CsKAgAuCl6 (P42/mmc)

This crystal was derived from Cs2AgInCl6 (Fm-3m) by replacing 50% of the Cs by K in an ordered pattern, then rearranging the Ag and In atoms into a pattern of space group P42/mmc, then replacing In by Au.

How was it computed?
Structure relaxed by PBEsol in the program GPAW. Relaxed separately: the machine-learned potential PET-OMat-S.

Computing times, on virtual CPUs of a shared server
Method | k-points | One run
PBEsol (GPAW) | 4×4×3 | 3.6 min on 8 CPUs
PET-OMat-S | n/a | under 1 s on 1 CPU
One run is the wall time to compute the 20-atom cell from scratch, at fixed geometry with those k-points, plus any analysis of its bands, orbitals and charges, which differs between methods.

A machine-learned potential finds that this structure, once disturbed, distorts and gains at least 24 meV per atom. The density of states is a broadened average over interpolated bands, and can be 20% or more from the value at the Fermi level itself.

Where are the atoms?
data_CsKAgAuCl6
_symmetry_space_group_name_H-M 'P42/mmc'
_symmetry_Int_Tables_number 131
_cell_length_a 7.161
_cell_length_b 7.161
_cell_length_c 10.087
_cell_angle_alpha 90
_cell_angle_beta 90
_cell_angle_gamma 90
loop_
_atom_site_label
_atom_site_fract_x
_atom_site_fract_y
_atom_site_fract_z
Cl1 0.2528 0.2528 0.25
Cl2 0 0 0
Cl3 0.5 0.5 0
Ag1 0 0 0.25
Au1 0.5 0.5 0.25
K1 0.5 0 0
Cs1 0 0.5 0

What does the calculation predict?
Method | Formation energy (eV/atom) | Volume per atom (Å³) | Density of states within 0.4 eV of E_F (states/eV per atom)
PBEsol | −1.095 | 25.86 | 0.21
PET-OMat-S | −1.187 | 27.88 | n/a

It has no band gap in PBEsol, and the states at the Fermi level are mainly Au d and Cl p.

What is known of its stability?
At 0 K, PET-OMat-S finds it unstable, with imaginary vibration at the zone centre (down to 171i cm⁻¹).